Relaxed structures: In5P4As

In In5P4As, every In atom was replaced by Al or Ga. Each began in the structure of In5P4As, and the atoms and the lattice relaxed within its symmetry.

Ga5P4As (I-4m2), held on the lattice of In5P4As, relaxed in PBE (Quantum ESPRESSO):
{"group": "I-4m2", "cell": {"a": 4.246, "c": 29.956}, "sites": [["As", "2c", 0, 0.5, 0.25], ["Ga", "2b", 0, 0, 0.5], ["Ga", "4e", 0, 0, 0.0983], ["Ga", "4e", 0, 0, 0.303], ["P", "4f", 0, 0.5, 0.0492], ["P", "4f", 0, 0.5, 0.6476]]}
